Relaxed structures: Fe5Al2Si

In Fe5Al2Si, every Al atom was replaced by Zn, Ge, In or Sn. Each began in the structure of Fe5Al2Si, and the atoms and the lattice relaxed within its symmetry.

Fe5In2Si (Fmmm), held on the lattice of Fe5Al2Si, spin-polarized, relaxed in PBEsol:
{"group": "Fmmm", "cell": {"a": 5.552, "b": 5.556, "c": 11.224}, "sites": [["Fe", "4a", 0, 0, 0], ["Fe", "16j", 0.25, 0.25, 0.108], ["In", "8i", 0, 0, 0.2482], ["Si", "4b", 0, 0, 0.5]]}
